Relaxed structures: Al2GaN3

In Al2GaN3, every Ga atom was replaced by B or Sc. Each began in the structure of Al2GaN3, and the atoms and the lattice relaxed within its symmetry.

Al2BN3 (P3m1), unstable to distortion according to a learned potential, relaxed in PBEsol:
{"group": "P3m1", "cell": {"a": 2.947, "c": 14.341}, "sites": [["Al", "1a", 0, 0, 0.5008], ["Al", "1c", "2/3", "1/3", 0.0008], ["Al", "1c", "2/3", "1/3", 0.3218], ["Al", "1c", "2/3", "1/3", 0.6798], ["B", "1a", 0, 0, 0.1531], ["B", "1a", 0, 0, 0.8322], ["N", "1a", 0, 0, 0.0475], ["N", "1a", 0, 0, 0.3703], ["N", "1a", 0, 0, 0.7265], ["N", "1c", "2/3", "1/3", 0.1894], ["N", "1c", "2/3", "1/3", 0.5493], ["N", "1c", "2/3", "1/3", 0.8685]]}

Al2ScN3 (P3m1), held on the lattice of Al2GaN3, relaxed in PBEsol:
{"group": "P3m1", "cell": {"a": 3.136, "c": 15.179}, "sites": [["Al", "1a", 0, 0, 0.5], ["Al", "1c", "2/3", "1/3", 0.3432], ["Al", "1c", "2/3", "1/3", 0.6568], ["Al", "1c", "2/3", "1/3", 0.9999], ["N", "1a", 0, 0, 0.0349], ["N", "1a", 0, 0, 0.3771], ["N", "1a", 0, 0, 0.692], ["N", "1c", "2/3", "1/3", 0.2216], ["N", "1c", "2/3", "1/3", 0.534], ["N", "1c", "2/3", "1/3", 0.8785], ["Sc", "1a", 0, 0, 0.1724], ["Sc", "1a", 0, 0, 0.8296]]}

Al2ScN3 (P3m1), held on the lattice of Al2GaN3, relaxed in r2SCAN:
{"group": "P3m1", "cell": {"a": 3.131, "c": 15.167}, "sites": [["Al", "1a", 0, 0, 0.4999], ["Al", "1c", "2/3", "1/3", 0.3437], ["Al", "1c", "2/3", "1/3", 0.656], ["Al", "1c", "2/3", "1/3", 0.9999], ["N", "1a", 0, 0, 0.0347], ["N", "1a", 0, 0, 0.3775], ["N", "1a", 0, 0, 0.6912], ["N", "1c", "2/3", "1/3", 0.2225], ["N", "1c", "2/3", "1/3", 0.5337], ["N", "1c", "2/3", "1/3", 0.8789], ["Sc", "1a", 0, 0, 0.1728], ["Sc", "1a", 0, 0, 0.8293]]}
